Relaxed structures: TiC

In TiC, one C atom in 16 was replaced by B, N or P. All runs used one cell of 32 atoms, in which the atoms and the lattice relaxed.

B substituting for C in TiC (P63/mmc), 1 in 16, relaxed in PBE (Quantum ESPRESSO):
{"group": "P-6m2", "cell": {"a": 7.256, "c": 8.589}, "sites": [["B", "1a", 0, 0, 0], ["C", "1b", 0, 0, 0.5], ["C", "2i", "2/3", "1/3", 0.2496], ["C", "3j", 0.0003, 0.5002, 0], ["C", "3k", 0.5001, 0.0002, 0.5], ["C", "6n", 0.1669, 0.3339, 0.2501], ["Ti", "1e", "2/3", "1/3", 0], ["Ti", "1f", "2/3", "1/3", 0.5], ["Ti", "2g", 0, 0, 0.2549], ["Ti", "3j", 0.1709, 0.3418, 0], ["Ti", "3k", 0.1675, 0.3351, 0.5], ["Ti", "6n", 0.5002, 0.0003, 0.2506]]}

N substituting for C in TiC (P63/mmc), 1 in 16, relaxed in PBE (Quantum ESPRESSO):
{"group": "P-6m2", "cell": {"a": 7.211, "c": 8.563}, "sites": [["C", "1b", 0, 0, 0.5], ["C", "2i", "2/3", "1/3", 0.25], ["C", "3j", 0.0012, 0.5006, 0], ["C", "3k", 0.0004, 0.5002, 0.5], ["C", "6n", 0.166, 0.332, 0.2496], ["N", "1a", 0, 0, 0], ["Ti", "1e", "2/3", "1/3", 0], ["Ti", "1f", "2/3", "1/3", 0.5], ["Ti", "2g", 0, 0, 0.25], ["Ti", "3j", 0.1654, 0.3308, 0], ["Ti", "3k", 0.1665, 0.3331, 0.5], ["Ti", "6n", 0.5, 0, 0.2499]]}

P substituting for C in TiC (P63/mmc), 1 in 16, relaxed in PBE (Quantum ESPRESSO):
{"group": "P-6m2", "cell": {"a": 7.308, "c": 8.652}, "sites": [["C", "1b", 0, 0, 0.5], ["C", "2i", "2/3", "1/3", 0.2503], ["C", "3j", 0.5013, 0.0026, 0], ["C", "3k", 0.5004, 0.0009, 0.5], ["C", "6n", 0.1685, 0.3371, 0.2523], ["P", "1a", 0, 0, 0], ["Ti", "1e", "2/3", "1/3", 0], ["Ti", "1f", "2/3", "1/3", 0.5], ["Ti", "2g", 0, 0, 0.2643], ["Ti", "3j", 0.1817, 0.3635, 0], ["Ti", "3k", 0.1687, 0.3375, 0.5], ["Ti", "6n", 0.5008, 0.0017, 0.2529]]}
